Sc3CoCu2 (P4/mmm)

The starting structure is a calculated one from the Open Quantum Materials Database.

Structure relaxed by PBEsol in the program VASP. Also run on that structure: r2SCAN (GPAW). Relaxed separately: the machine-learned potential PET-OMat-S.

Computing times, on virtual CPUs of a shared AMD EPYC server
Method | k-points | One run
PBEsol (VASP) | 12×12×4 | not given
r2SCAN (GPAW) | 12×12×4 | 6.1 min on 8 CPUs
TM (VASP) | 12×12×4 | not given
PET-OMat-S | n/a | under 1 s on 1 CPU
PBEsol+DMFT (w2dynamics) | 14×14×4 | not given
One run is the wall time to compute the 6-atom cell from scratch, at fixed geometry with those k-points, plus any analysis of its bands, orbitals and charges, which differs between methods. DMFT's k-points and times are for primitive cells, which can have fewer atoms, and one run covers its bands and all the iterations of its loop.

The anisotropy is the energy with the spins across an axis, as a mean over such directions, less that with them along it. Here that axis is the crystal's main axis of symmetry. It is the spin-orbit part alone, with no dipolar or shape energy, for a perfectly ordered crystal at 0 K, from the magnetic force theorem on a finer k-mesh than the one listed (in the first method, 21×21×7). In tests on 17 metals, PBEsol gave the measured sign for 16, but came within a factor of two for only 10. Bulk Sc3CoCu2 was computed with parallel spins. At its relaxed geometry under PBEsol, one antiparallel start ends within 15 meV per magnetic atom, so the true order is left open.

data_Sc3CoCu2
_symmetry_space_group_name_H-M 'P4/mmm'
_symmetry_Int_Tables_number 123
_cell_length_a 3.149
_cell_length_b 3.149
_cell_length_c 9.627
_cell_angle_alpha 90
_cell_angle_beta 90
_cell_angle_gamma 90
loop_
_atom_site_label
_atom_site_fract_x
_atom_site_fract_y
_atom_site_fract_z
Sc1 0 0 0
Sc2 0 0 0.3435
Co1 0.5 0.5 0.5
Cu1 0.5 0.5 0.1719

At 0 K, PET-OMat-S finds no imaginary vibration in a supercell of 24 atoms.

Method | Formation energy (eV/atom) | Spin moment per atom (μB) | Volume per atom (Å³) | Magnetocrystalline anisotropy (positive for an easy axis), in meV/atom
PBEsol | −0.295 | 0.03 | 15.91 | 0.002
PET-OMat-S | −0.312 | n/a | 16.51 | n/a
r2SCAN | n/a | 0.06 | n/a | n/a

It has no band gap in PBEsol, and the states at the Fermi level are mainly Sc d and Co d. Dynamical mean-field theory (PBEsol+DMFT in w2dynamics; U = 7.3 eV and J = 0.88 eV on Co d) describes the paramagnet at 600 K. Such results depend on U and J. The paramagnet is a Fermi liquid. It has a mass enhancement of 1.2 and no large unscreened d moment.